Computed properties of MgFeCr4O8 (Imm2)

The starting structure is Materials Project mp-1222043.

Method
The geometry is from PBE (VASP, 520 eV cutoff) under symmetry constraints. Single-point runs followed with r2SCAN (VASP).

Computing times, on virtual CPUs of a shared server
Method | k-points | One run
PBE (VASP) | 6×6×6 | 2.9 min on 8 CPUs
r2SCAN (VASP) | 6×6×6 | 7.9 min on 8 CPUs
One run is the wall time to compute the 14-atom cell from scratch, at fixed geometry with those k-points, plus any analysis of its bands, orbitals and charges, which differs between methods.

The relaxed crystal lies within 0.1 Å of the higher symmetry I-4m2. In a test of crystals so near a higher symmetry, about one in twenty had stopped over 1 meV per atom short of its minimum. The density of states is a broadened average over interpolated bands, and can be 20% or more from the value at the Fermi level itself. The orbitals' densities at the program's own Fermi level add up to more than the PBE density of states. Two such values in three are over 10% too low, and some by half. Bulk MgFeCr4O8 was computed with one antiparallel order, which can lower its symmetry. At its relaxed geometry under PBE, the parallel order ends about 90 meV per magnetic atom higher, and no other order was tried. The k-mesh alone can make changes of about 3% in the density of states, so its trend here is hardly resolved.

Properties
Band gap (eV): PBE gives 0.00, r2SCAN gives 0.50
Formation energy (eV/atom): PBE gives −1.982
Spin moment per atom (μB): PBE gives 0.29, r2SCAN gives 0.29
Volume per atom (Å³): PBE gives 10.55
Density of states within 0.4 eV of E_F (states/eV per atom): PBE gives 0.21

It has no band gap in PBE, and the states at the Fermi level are mainly Fe d.

Stability
The machine-learned potential SevenNet-0 relaxes the crystal into a higher symmetry, or very nearly so.

Structure
Orthorhombic, Imm2 (No. 44), with a = 5.971 Å, b = 5.987 Å, c = 8.266 Å
O 4d (0, 0.276, 0.133), 4c (0.276, 0, 0.867), 4d (0, 0.223, 0.618), 4c (0.225, 0, 0.383)
Mg 2a (0, 0, 0.000)
Cr 4d (0, 0.251, 0.375), 4c (1/4, 0, 0.625)
Fe 2b (1/2, 0, 0.248)